Crystal record: Ba5EuAu20Zn2 (Pmm2)

The starting structure is that of Ba3Hg10Zn (Pmm2), with the Ba on one of its sites replaced by Eu, and Hg replaced by Au.

VASP relaxed the atoms and the lattice in PBE+U, with PBE PAW potentials (Zn, Ba_sv_GW, Eu, Au), a 520 eV cutoff, Gaussian smearing of 0.1 eV, U = 6 eV on Eu f and 4×2×5 k-points along the computed cell's own vectors. The spins are collinear and spin–orbit coupling is left out, so no moment has an orbital part. An atom's moment is the part within a sphere round it, so the atoms' moments needn't add up to the cell's.

Computing times, on virtual CPUs of a shared Intel Xeon server
Method | k-points | Work | Runs | Total CPU time
PBE+U (VASP) | 4×2×5 | 1 cell of 28 atoms, relaxed | 2 | 18 h
A total includes any relaxation, mostly from another method's geometry, and further runs for band edges, spin states, other properties or references, whose cells and meshes can differ.

The PBE+U formation energy is against the pure elements, each relaxed by the same method, and has no fitted corrections. In a test on known compounds, such values lay typically 0.05 eV per atom from measured enthalpies, and over 0.18 in one case of ten. It doesn't show whether the crystal is stable against other compounds.

Net spin moment of the 28-atom cell: PBE+U gives 7.03 μB
Formation energy: PBE+U gives −0.532 eV/atom
Volume: PBE+U gives 23.90 Å³ per atom

In PBE+U the state given has parallel spins, and no gap or one of under 0.1 eV. Its spins started with sizes of 7 μB on Eu. The crystal was relaxed from a start with parallel spins. No other order was tried, so the true one is left open. The relaxation kept the symmetry of the atoms and their starting spins. Any distortions of under 0.02 Å were then averaged out.

The crystal is orthorhombic (Pmm2). Its 28-atom cell in POSCAR format:
Ba5EuAu20Zn2
1.0
6.7981 0 0
0 16.5079 0
0 0 5.9622
Zn Ba Eu Au
2 5 1 20
Direct
0 0.1092 0.0272
0 0.8908 0.0272
0 0 0.5338
0.5 0.8131 0.8297
0.5 0.1869 0.8297
0 0.6843 0.1623
0 0.3157 0.1623
0.5 0.5 0.458
0.5 0.296 0.3624
0.5 0.704 0.3624
0 0.2023 0.6687
0 0.7977 0.6687
0.7963 0.3622 0.6581
0.2037 0.3622 0.6581
0.7963 0.6378 0.6581
0.2037 0.6378 0.6581
0.7119 0.1443 0.3194
0.2881 0.1443 0.3194
0.7119 0.8557 0.3194
0.2881 0.8557 0.3194
0.8025 0.5 0.9948
0.1975 0.5 0.9948
0.7094 0 0.0254
0.2906 0 0.0254
0.5 0 0.5762
0 0.5 0.4351
0.5 0.3878 0.973
0.5 0.6122 0.973

Spin moments in μB, in the same order of atoms:
PBE+U: 0.00 0.00 0.00 0.00 0.00 0.00 0.00 6.72 0.00 0.00 0.00 0.00 0.00 0.00 0.00 0.00 0.00 0.00 0.00 0.00 0.00 0.00 0.00 0.00 0.00 −0.01 0.00 0.00